Relaxed structures: CuGaBTe4

In CuGaBTe4, every Te atom was replaced by S or Se. Each began in the structure of CuGaBTe4, and the atoms and the lattice relaxed within its symmetry.

CuGaBTe4 (I-4), relaxed in PBE (VASP):
{"group": "I-4", "cell": {"a": 5.549, "c": 12.082}, "sites": [["B", "2c", 0, 0.5, 0.25], ["Cu", "2b", 0, 0, 0.5], ["Ga", "2d", 0, 0.5, 0.75], ["Te", "8g", 0.2041, 0.7385, 0.125]]}
